Monoclinic Os2FeO6 from first principles

The starting structure is that of ScRe2O6 (P21/c), with Sc replaced by Fe, and Re replaced by Os.

Method
VASP relaxed the atoms and the lattice in PBE+U, with PBE PAW potentials (O, Fe_pv, Os), a 520 eV cutoff, Gaussian smearing of 0.05 eV, U = 5.3 eV on Fe d and 3×5×4 k-points along the computed cell's own vectors. r2SCAN was run once at that geometry, with no U, from the same starting spins. The spins are collinear and spin–orbit coupling is left out, so no moment has an orbital part. An atom's moment is the part within a sphere round it, so the atoms' moments needn't add up to the cell's. In a test, such moments on V to Ni lay typically 0.2 to 0.4 μB from measured ordered moments. In a test, a search of spin orders like the one below ended with antiparallel spins for three in four known antiferromagnets, and with parallel ones for seven in eight ferromagnets.

Computing times, on virtual CPUs of a shared server
Method | k-points | Work | Runs | Total CPU time
PBE+U (VASP) | 3×5×4 | 1 cell of 18 atoms, relaxed | 7 | 96 min
r2SCAN (VASP) | 3×5×4 | 1 cell of 18 atoms, fixed geometry | 1 | 2.3 h
A total includes any relaxation, mostly from another method's geometry, and further runs for band edges, spin states, other properties or references, whose cells and meshes can differ.

In a metal, r2SCAN tends to overstate moments. The PBE+U formation energy is against the pure elements, each relaxed by the same method but with no U on Fe. It includes the fitted corrections of Wang et al. (2021) that the Materials Project uses: −0.687 eV for each O and −2.256 eV for each Fe. In a test on known compounds, such values lay typically 0.05 eV per atom from measured enthalpies, and over 0.18 in one case of ten. It doesn't show whether the crystal is stable against other compounds.

Structure
The crystal is monoclinic (P21/c). Its 18-atom cell in POSCAR format:
Os2FeO6
1.0
7.4934 0 0.0431
0 4.7504 0
-0.7372 0 5.5389
O Fe Os
12 2 4
Direct
0.3902 0.6838 0.6869
0.0693 0.7722 0.8482
0.7404 0.7899 0.566
0.6098 0.1838 0.8131
0.2596 0.2899 0.934
0.2596 0.2101 0.434
0.6098 0.3162 0.3131
0.7404 0.7101 0.066
0.0693 0.7278 0.3482
0.3902 0.8162 0.1869
0.9307 0.2278 0.1518
0.9307 0.2722 0.6518
0.5 0.5 0
0.5 0 0.5
0.1573 0.0072 0.1354
0.8427 0.9928 0.8646
0.1573 0.4928 0.6354
0.8427 0.5072 0.3646

Spin moments in μB, in the same order of atoms:
PBE+U: 0.01 0.00 −0.06 −0.01 0.06 −0.06 0.01 0.06 0.00 −0.01 0.00 0.00 4.25 −4.25 −0.02 −0.02 0.02 0.02
r2SCAN: 0.06 0.01 −0.07 −0.06 0.07 −0.07 0.06 0.07 −0.01 −0.06 0.01 −0.01 4.02 −4.02 −0.33 −0.33 0.33 0.33

Results
Property | Method and value
Net spin moment of the 18-atom cell | PBE+U gives 0.00 μB, r2SCAN gives 0.00 μB
Formation energy | PBE+U gives −1.483 eV/atom
Volume | PBE+U gives 10.96 Å³ per atom

In PBE+U the state given has antiparallel spins that cancel, and no gap or one of under 0.1 eV. Its spins started with sizes of 5 μB on Fe. The crystal was first relaxed from a start with parallel spins, and one other pattern of signs was then tried at that geometry. That lay 67 meV per atom of Fe below the first state, so it was relaxed in its turn and is the one given. The first had parallel spins, with a net moment of 9.10 μB for this cell. An order that wasn't tried may lie lower. The relaxation kept the symmetry of the atoms and their starting spins. Any distortions of under 0.02 Å were then averaged out.